Relaxed structures: RhAu3Cu4

In RhAu3Cu4, every Au atom was replaced by Ni, Pd, Ag or Cd. Each began in the structure of RhAu3Cu4, and the atoms and the lattice relaxed within its symmetry.

RhAu3Cu4 (I4/mmm), relaxed in LDA (Quantum ESPRESSO):
{"group": "I4/mmm", "cell": {"a": 3.966, "c": 13.542}, "sites": [["Au", "2b", 0, 0, 0.5], ["Au", "4e", 0, 0, 0.248], ["Cu", "8g", 0, 0.5, 0.1219], ["Rh", "2a", 0, 0, 0]]}

RhAu3Cu4 (I4/mmm), relaxed in r2SCAN (our DFT code):
{"group": "I4/mmm", "cell": {"a": 4.044, "c": 13.716}, "sites": [["Au", "2b", 0, 0, 0.5], ["Au", "4e", 0, 0, 0.2471], ["Cu", "8g", 0, 0.5, 0.1215], ["Rh", "2a", 0, 0, 0]]}

RhAu3Cu4 (I4/mmm), relaxed in HSE06 (our DFT code):
{"group": "I4/mmm", "cell": {"a": 4.066, "c": 13.776}, "sites": [["Au", "2b", 0, 0, 0.5], ["Au", "4e", 0, 0, 0.2474], ["Cu", "8g", 0, 0.5, 0.1212], ["Rh", "2a", 0, 0, 0]]}

RhAu3Cu4 (I4/mmm), relaxed in HISS (our DFT code):
{"group": "I4/mmm", "cell": {"a": 4.046, "c": 13.861}, "sites": [["Au", "2b", 0, 0, 0.5], ["Au", "4e", 0, 0, 0.2476], ["Cu", "8g", 0, 0.5, 0.121], ["Rh", "2a", 0, 0, 0]]}

RhPd3Cu4 (I4/mmm), relaxed in r2SCAN (our DFT code):
{"group": "I4/mmm", "cell": {"a": 4.246, "c": 11.64}, "sites": [["Cu", "8g", 0, 0.5, 0.1233], ["Pd", "2b", 0, 0, 0.5], ["Pd", "4e", 0, 0, 0.2479], ["Rh", "2a", 0, 0, 0]]}

RhAg3Cu4 (I4/mmm), relaxed in r2SCAN (our DFT code):
{"group": "I4/mmm", "cell": {"a": 4.125, "c": 13.068}, "sites": [["Ag", "2b", 0, 0, 0.5], ["Ag", "4e", 0, 0, 0.2485], ["Cu", "8g", 0, 0.5, 0.1205], ["Rh", "2a", 0, 0, 0]]}

RhCd3Cu4 (I4/mmm), relaxed in LDA (Quantum ESPRESSO):
{"group": "I4/mmm", "cell": {"a": 3.938, "c": 14.49}, "sites": [["Cd", "2b", 0, 0, 0.5], ["Cd", "4e", 0, 0, 0.2429], ["Cu", "8g", 0, 0.5, 0.1203], ["Rh", "2a", 0, 0, 0]]}

RhCd3Cu4 (I4/mmm), relaxed in r2SCAN (our DFT code):
{"group": "I4/mmm", "cell": {"a": 4.006, "c": 14.813}, "sites": [["Cd", "2b", 0, 0, 0.5], ["Cd", "4e", 0, 0, 0.2421], ["Cu", "8g", 0, 0.5, 0.1196], ["Rh", "2a", 0, 0, 0]]}

RhCd3Cu4 (I4/mmm), relaxed in HSE06 (our DFT code):
{"group": "I4/mmm", "cell": {"a": 3.985, "c": 15.44}, "sites": [["Cd", "2b", 0, 0, 0.5], ["Cd", "4e", 0, 0, 0.2377], ["Cu", "8g", 0, 0.5, 0.1183], ["Rh", "2a", 0, 0, 0]]}

RhCd3Cu4 (I4/mmm), relaxed in HISS (our DFT code):
{"group": "I4/mmm", "cell": {"a": 3.972, "c": 15.442}, "sites": [["Cd", "2b", 0, 0, 0.5], ["Cd", "4e", 0, 0, 0.2376], ["Cu", "8g", 0, 0.5, 0.1184], ["Rh", "2a", 0, 0, 0]]}

RhCd3Cu4 (I4/mmm), held on the lattice of RhAu3Cu4, relaxed in PBEsol (our DFT code):
{"group": "I4/mmm", "cell": {"a": 3.999, "c": 13.748}, "sites": [["Cd", "2b", 0, 0, 0.5], ["Cd", "4e", 0, 0, 0.2449], ["Cu", "8g", 0, 0.5, 0.1211], ["Rh", "2a", 0, 0, 0]]}

RhCd3Cu4 (I4/mmm), held on the lattice of RhAu3Cu4, relaxed in r2SCAN (our DFT code):
{"group": "I4/mmm", "cell": {"a": 4.044, "c": 13.716}, "sites": [["Cd", "2b", 0, 0, 0.5], ["Cd", "4e", 0, 0, 0.2445], ["Cu", "8g", 0, 0.5, 0.1207], ["Rh", "2a", 0, 0, 0]]}
